Computed properties of SnBeSeTe (P3m1)

This crystal was modelled from CdZnSeTe (P3m1; itself made from CdSe by substitution) by replacing Zn by Be, then replacing Cd by Sn.

PBE: plane-wave DFT (GPAW), gave the structure
HSE06: hybrid DFT (VASP), at the PBE geometry
PET-MAD-S 1.6: machine-learned potential, relaxed for itself

Computing times, on virtual CPUs of a shared server
Method | k-points | One run
PBE (GPAW) | 8×8×4 | 45 s on 2 CPUs
LAK (VASP) | 8×8×4 | not given
HSE06 (VASP) | 5×5×2 | not given
PET-MAD-S 1.6 | n/a | under 1 s on 1 CPU
One run is the wall time to compute the 4-atom cell from scratch, at fixed geometry with those k-points, plus any analysis of its bands, orbitals and charges, which differs between methods.

The cell's proportions changed by 41% as it relaxed. The HSE06 k-mesh misses a band edge, which was reached by a step of 0.33 eV along the PBE bands. Spin-orbit coupling is left out of the properties listed below, though the crystal holds Te.

The crystal is trigonal (P3m1). Its primitive cell in fractional coordinates:
a, b, c = 3.861, 3.861, 9.353 Å; α, β, γ = 90°, 90°, 120°
Be 0 0 0.4948
Se 0.6667 0.3333 0.4558
Sn 0.6667 0.3333 0.998
Te 0 0 0.803

Be has 3 Se at 2.26 and 1 Te at 2.88 Å; Sn has 3 Te at 2.88 Å.

Property | Method and value
Band gap (eV) | PBE gives 0.64, HSE06 gives 1.16
Formation energy (eV/atom) | PBE gives −0.297, PET-MAD-S 1.6 gives −0.370
Volume per atom (Å³) | PBE gives 30.18, PET-MAD-S 1.6 gives 30.96
Harmonic-mean electron mass (m_e) | PBE gives 0.517
Harmonic-mean hole mass (m_e) | PBE gives 0.32
Highest TO phonon at Γ (cm⁻¹) | PBE gives 473, PET-MAD-S 1.6 gives 521

In PBE the gap is indirect; the valence edge is mainly Te p; the conduction edge is mainly Sn p and Te p. LDA in the program VASP disagrees on the volume per atom, giving 26.74 Å³.

At 0 K, PBE finds almost no stiffness against one strain.